Relaxed structures: CaIn

In CaIn, every In atom was replaced by Mg, Cd or Pb. Each began in the structure of CaIn, and the atoms and the lattice relaxed within its symmetry.

CaIn (I4/mmm), relaxed in LDA (CP2K):
{"group": "I4/mmm", "cell": {"a": 7.163, "c": 8.126}, "sites": [["Ca", "4d", 0, 0.5, 0.25], ["Ca", "4e", 0, 0, 0.2894], ["In", "8h", 0.2204, 0.2204, 0]]}

CaMg (Pm-3m), relaxed in PBEsol (VASP):
{"group": "Pm-3m", "cell": {"a": 3.926}, "sites": [["Ca", "1a", 0, 0, 0], ["Mg", "1b", 0.5, 0.5, 0.5]]}

CaMg (Pm-3m), relaxed in LDA (CP2K):
{"group": "Pm-3m", "cell": {"a": 3.906}, "sites": [["Ca", "1a", 0, 0, 0], ["Mg", "1b", 0.5, 0.5, 0.5]]}

CaCd (Pm-3m), relaxed in LDA (CP2K):
{"group": "Pm-3m", "cell": {"a": 3.722}, "sites": [["Ca", "1b", 0.5, 0.5, 0.5], ["Cd", "1a", 0, 0, 0]]}

CaPb (P4/mmm), relaxed in PBEsol (VASP):
{"group": "P4/mmm", "cell": {"a": 3.553, "c": 4.542}, "sites": [["Ca", "1b", 0, 0, 0.5], ["Pb", "1c", 0.5, 0.5, 0]]}

CaPb (I4/mmm), held on the lattice of CaIn, relaxed in PBEsol (VASP):
{"group": "I4/mmm", "cell": {"a": 7.251, "c": 8.308}, "sites": [["Ca", "4d", 0, 0.5, 0.25], ["Ca", "4e", 0, 0, 0.2551], ["Pb", "8h", 0.2468, 0.2468, 0]]}

CaPb (I4/mmm), held on the lattice of CaIn, relaxed in LDA (CP2K):
{"group": "I4/mmm", "cell": {"a": 7.163, "c": 8.124}, "sites": [["Ca", "4d", 0, 0.5, 0.25], ["Ca", "4e", 0, 0, 0.254], ["Pb", "8h", 0.2476, 0.2476, 0]]}
